Relaxed structures: CoNi4Si10

In CoNi4Si10, one Ni atom in 8 (site 2 of 2) was replaced by Zn or Ag. All runs used one cell of 30 atoms, in which the atoms and the lattice relaxed.

Zn substituting for Ni (site 2 of 2) in CoNi4Si10 (Immm), 1 in 8, relaxed in PBE:
30
Lattice="3.8612 5.4948 0 3.8575 -5.4922 0 1.9287 -2.7461 -9.6514" pbc="T T T"
Si 5.787 -6.82 -7.854
Si 5.789 1.33 -7.854
Si 5.787 -4.099 -7.776
Si 5.789 -1.39 -7.776
Ni 3.859 0.001 -7.757
Ni 3.857 -5.492 -7.748
Si 3.943 -4.17 -5.805
Zn 1.929 -2.746 -5.788
Ni 5.788 -2.745 -5.788
Si 3.943 -1.32 -5.806
Si 7.633 -1.319 -5.805
Si 3.776 1.322 -5.806
Ni 3.857 -5.492 -3.839
Si 5.787 -4.11 -3.826
Si 5.79 -1.379 -3.826
Ni 3.859 0.001 -3.833
Si 1.929 -1.321 -3.744
Si 5.79 1.324 -3.744
Si 3.863 -4.121 -1.891
Ni 1.929 -2.746 -1.891
Ni 5.788 -2.745 -1.921
Si 3.863 -1.369 -1.882
Si 3.856 1.372 -1.882
Si 3.856 4.124 -1.891
Co 3.857 -5.492 -0.026
Si 1.936 -1.337 -0.008
Si 5.783 -1.339 -0.019
Co 3.859 0.001 -0.008
Si 1.936 1.341 -0.019
Si 5.783 1.34 -0.008

Zn substituting for Ni (site 2 of 2) in CoNi4Si10 (Immm), 1 in 8, relaxed in r2SCAN:
30
Lattice="3.8177 5.4302 0 3.822 -5.4332 0 1.911 -2.7166 -9.5375" pbc="T T T"
Si 5.731 -6.747 -7.753
Si 5.731 1.311 -7.753
Si 5.732 -4.059 -7.681
Si 5.729 -1.378 -7.681
Ni 3.82 -0.001 -7.657
Ni 3.822 -5.433 -7.65
Si 3.9 -4.121 -5.735
Zn 1.911 -2.717 -5.718
Ni 5.731 -2.718 -5.717
Si 3.902 -1.312 -5.737
Si 7.562 -1.315 -5.735
Si 3.737 1.309 -5.737
Ni 3.822 -5.433 -3.799
Si 5.732 -4.07 -3.782
Si 5.729 -1.367 -3.782
Ni 3.82 -0.001 -3.795
Si 1.908 -1.306 -3.707
Si 5.731 1.303 -3.707
Si 3.825 -4.077 -1.87
Ni 1.911 -2.717 -1.878
Ni 5.731 -2.718 -1.901
Si 3.826 -1.358 -1.863
Si 3.814 1.355 -1.863
Si 3.815 4.074 -1.87
Co 3.822 -5.433 -0.021
Si 1.916 -1.326 -0.008
Si 5.723 -1.329 -0.017
Co 3.82 -0.002 -0.008
Si 1.917 1.326 -0.017
Si 5.724 1.323 -0.008

Ag substituting for Ni (site 2 of 2) in CoNi4Si10 (Immm), 1 in 8, relaxed in PBE:
30
Lattice="3.8767 5.4968 0 3.8671 -5.49 0 1.9335 -2.745 -9.6962" pbc="T T T"
Si 5.803 -6.81 -7.936
Si 5.808 1.327 -7.936
Ni 3.867 -5.49 -7.789
Si 5.801 -4.097 -7.812
Si 5.809 -1.386 -7.812
Ni 3.872 0.003 -7.808
Si 3.991 -4.198 -5.832
Ag 1.934 -2.745 -5.807
Ni 5.805 -2.742 -5.816
Si 3.989 -1.285 -5.834
Si 7.619 -1.285 -5.832
Si 3.755 1.292 -5.834
Ni 3.867 -5.49 -3.853
Si 5.801 -4.109 -3.847
Si 5.81 -1.374 -3.847
Ni 3.872 0.003 -3.835
Si 1.936 -1.307 -3.707
Si 5.808 1.314 -3.707
Si 3.872 -4.11 -1.906
Ni 1.934 -2.745 -1.871
Ni 5.805 -2.742 -1.944
Si 3.871 -1.373 -1.881
Si 3.873 1.38 -1.881
Si 3.872 4.117 -1.906
Co 3.867 -5.49 -0.057
Si 1.94 -1.33 -0.003
Si 5.804 -1.333 -0.03
Co 3.872 0.003 0.001
Si 1.939 1.339 -0.03
Si 5.803 1.337 -0.003

Ag substituting for Ni (site 2 of 2) in CoNi4Si10 (Immm), 1 in 8, relaxed in r2SCAN:
30
Lattice="3.8273 5.434 0 3.8302 -5.436 0 1.9151 -2.718 -9.5939" pbc="T T T"
Co 5.744 -2.719 -9.592
Si 5.743 -6.745 -7.849
Si 5.745 1.307 -7.849
Ni 3.83 -5.436 -7.702
Si 5.744 -4.06 -7.728
Si 5.744 -1.378 -7.728
Ni 3.829 -0.001 -7.718
Si 3.946 -4.158 -5.771
Ni 5.744 -2.719 -5.753
Si 3.949 -1.277 -5.772
Si 7.541 -1.28 -5.771
Si 3.709 1.275 -5.772
Ag 1.915 -2.718 -5.744
Ni 3.83 -5.436 -3.816
Si 5.744 -4.07 -3.808
Si 5.744 -1.368 -3.808
Ni 3.829 -0.001 -3.801
Si 1.913 -1.297 -3.671
Si 5.745 1.295 -3.671
Si 3.831 -4.073 -1.886
Ni 1.915 -2.718 -1.858
Ni 5.744 -2.719 -1.927
Si 3.832 -1.361 -1.863
Si 3.826 1.359 -1.863
Si 3.827 4.071 -1.886
Co 3.83 -5.436 -0.052
Si 1.917 -1.322 -0.003
Si 5.739 -1.328 -0.028
Si 1.918 1.326 -0.028
Si 5.74 1.32 -0.003
